Crystal record: YSc3Al4Pb4 (Cm)

YSc3Al4Pb4 was derived from ScAlGe (Cmcm) by replacing 25% of the Sc by Y in an ordered pattern, then replacing Ge by Pb.

How was it computed?
r2SCAN: meta-GGA DFT (our DFT code), gave the structure
HSE06: hybrid DFT (our DFT code), relaxed for itself
PBEsol: plane-wave DFT (our DFT code), relaxed for itself

Computing times, on virtual CPUs of a shared AMD EPYC server
Method | k-points | One run
r2SCAN (our DFT code) | 6×5×5 | 2.5 min on 1 CPU
PBEsol (our DFT code) | 6×5×5 | 76 s on 1 CPU
r2SCAN+rVV10 (VASP) | 6×5×5 | not given
HSE06 (our DFT code) | 6×5×5 | 84 s on 8 CPUs
One run is the wall time to compute the 12-atom cell from scratch, at fixed geometry with those k-points, plus any analysis of its bands, orbitals and charges, which differs between methods.

HSE06 tends to make a metal's bands too wide and its moments too large, so a GGA is often nearer to measurement. The density of states is a broadened average over interpolated bands, and can be 20% or more from the value at the Fermi level itself.

Where are the atoms?
The crystal is monoclinic (Cm). Its primitive cell in POSCAR format:
YSc3Al4Pb4
1.0
2.0761 -5.5894 0
4.1572 0.0018 5.9424
-4.1572 -0.0018 5.9424
Al Y Sc Pb
4 1 3 4
Direct
0.9869 0.003 0.9991
0.0021 0.4973 0.4963
0.9869 0.2509 0.247
0.0021 0.7537 0.7527
0.3189 0.2943 0.9557
0.2903 0.8033 0.4467
0.7032 0.6983 0.0501
0.7032 0.1999 0.5517
0.7207 0.4569 0.7931
0.7188 0.9332 0.3168
0.2835 0.5594 0.2004
0.2835 0.0496 0.6906

What is known of its stability?
At 0 K, r2SCAN finds no imaginary vibration at the zone centre, though PBEsol finds almost no stiffness against one strain.

What does the calculation predict?
Formation energy (eV/atom): r2SCAN gives −0.327, HSE06 gives −0.325, PBEsol gives −0.294
Volume per atom (Å³): r2SCAN gives 23.02, HSE06 gives 22.95, PBEsol gives 22.46
Density of states within 0.4 eV of E_F (states/eV per atom): r2SCAN gives 0.41, HSE06 gives 0.36, PBEsol gives 0.45
Highest phonon at Γ (cm⁻¹): r2SCAN gives 273, PBEsol gives 273

It has no band gap in r2SCAN, and the states at the Fermi level are mainly Sc d and Pb p. It has none in HSE06 either. r2SCAN-L in the program VASP has no result, as it failed a test of convergence.